Crystal record: Pb2MnWO6 (P21/c)

This crystal was modelled from Sr2MnWO6 (P21/c) by replacing Sr by Pb.

PBEsol: plane-wave DFT (our DFT code), gave the structure
HSE06: hybrid DFT (our DFT code), relaxed for itself
CHGNet 0.3.0: machine-learned potential, relaxed for itself

Computing times, on virtual CPUs of a shared AMD EPYC server
Method | k-points | One run
PBEsol (our DFT code) | 7×6×4 | 2.7 min on 2 CPUs
r2SCAN (our DFT code) | 7×6×4 | 3.2 min on 2 CPUs
TM (VASP) | 7×6×4 | not given
LC-ωPBE (our DFT code) | 3×3×2 | 2.6 min on 2 CPUs
HSE06 (our DFT code) | 7×6×4 | 1.9 min on 16 CPUs
CHGNet 0.3.0 | n/a | under 1 s on 1 CPU
PBEsol+DMFT (w2dynamics) | 6×6×4 | not given
One run is the wall time to compute the 20-atom cell from scratch, at fixed geometry with those k-points, plus any analysis of its bands, orbitals and charges, which differs between methods. Semilocal runs correct the energies, forces and stresses of LC-ωPBE (our DFT code) for a coarse k-mesh, and a single run's time leaves them out. DMFT's k-points and times are for primitive cells, which can have fewer atoms, and one run covers its bands and all the iterations of its loop.

Spin-orbit coupling is left out of the properties listed below, though the crystal holds Pb and W. The formation energy's elemental references include antiferromagnetic fcc Mn. Bulk Pb2MnWO6 was computed with parallel spins. At its relaxed geometry under PBEsol, one antiparallel start ends about 25 meV per magnetic atom lower, so the moment, gap and stability given are not the ground state's.

Property | Method and value
Band gap (eV) | PBEsol gives 0.04, HSE06 gives 2.45
Formation energy (eV/atom) | PBEsol gives −1.649, HSE06 gives −1.692
Spin moment per atom (μB) | PBEsol gives 0.50, HSE06 gives 0.50
Volume per atom (Å³) | PBEsol gives 12.92, HSE06 gives 13.20, CHGNet 0.3.0 gives 13.84
Bulk modulus (GPa) | PBEsol gives 135, CHGNet 0.3.0 gives 105
Harmonic-mean electron mass (m_e) | HSE06 gives 0.783

The PBEsol gap is so narrow that the bands may be crossed or inverted. Dynamical mean-field theory (PBEsol+DMFT in w2dynamics; U = 6.8 eV and J = 0.76 eV on Mn d; a static U of 8 eV on O p) describes the paramagnet at 600 K. Such results depend on U and J, and a gap is typically 0.6 eV off. The paramagnet is an insulator, whose states are 55% Mn d just below the gap and 1% just above. It has a gap of about 2.3 eV and unscreened d moments of up to 4.8 μB.

At 0 K, r2SCAN in our DFT code finds it unstable in this magnetic order. The hybrid LC-ωPBE in our DFT code relaxes the crystal into a higher symmetry, or very nearly so.

data_Pb2MnWO6
_symmetry_space_group_name_H-M 'P21/c'
_symmetry_Int_Tables_number 14
_cell_length_a 5.702
_cell_length_b 5.666
_cell_length_c 9.812
_cell_angle_alpha 90
_cell_angle_beta 125.41
_cell_angle_gamma 90
loop_
_atom_site_label
_atom_site_fract_x
_atom_site_fract_y
_atom_site_fract_z
O1 0.197 0.9898 0.2632
O2 0.2717 0.2903 0.0349
O3 0.3304 0.7683 0.035
Mn1 0 0 0
Pb1 0.7444 0.0223 0.2497
W1 0.5 0 0.5